Ir7Ni (C2/m)

The starting structure is that of Ir (Fm-3m), with 1/8 of the Ir replaced by Ni in one ordered arrangement.

Structure relaxed by PBEsol in the program VASP. Relaxed separately: the machine-learned potential PET-OMat-S.

Computing times, on virtual CPUs of a shared server
Method | k-points | One run
PBEsol (VASP) | 9×9×9 | 2.9 min on 6 CPUs
TPSS (VASP) | 9×9×9 | 6.5 min on 16 CPUs
PET-OMat-S | n/a | under 1 s on 1 CPU
One run is the wall time to compute the 8-atom cell from scratch, at fixed geometry with those k-points, plus any analysis of its bands, orbitals and charges, which differs between methods.

The density of states is a broadened average over interpolated bands, and can be 20% or more from the value at the Fermi level itself. The properties listed below are for a state with no moment on Ni.

The crystal is monoclinic (C2/m). Its primitive cell in POSCAR format:
Ir7Ni
1.0
-2.6879 -1.5544 4.392
2.6879 -1.5544 4.392
0 4.6456 0
Ni Ir
1 7
Direct
0.5 0.5 0.5
0.7506 0.7506 0.002
0.7475 0.2525 0
0.2494 0.2494 0.998
0 0.5 0.5
0.2525 0.7475 0
0 0 0.5
0.5 0 0.5

At 0 K, PET-OMat-S finds no imaginary vibration in a supercell of 64 atoms. In PBEsol it is unstable against its elements.

Property | PBEsol | PET-OMat-S
Formation energy (eV/atom) | 0.021 | 0.019
Volume per atom (Å³) | 13.71 | 14.15
Bulk modulus (GPa) | n/a | 311
Density of states at E_F (states/eV per atom) | 1.09 | n/a

It has no band gap in PBEsol, and the states at the Fermi level are mainly Ir d and Ni d. The tight-binding model GFN1-xTB disagrees on the bulk modulus, giving 185 GPa.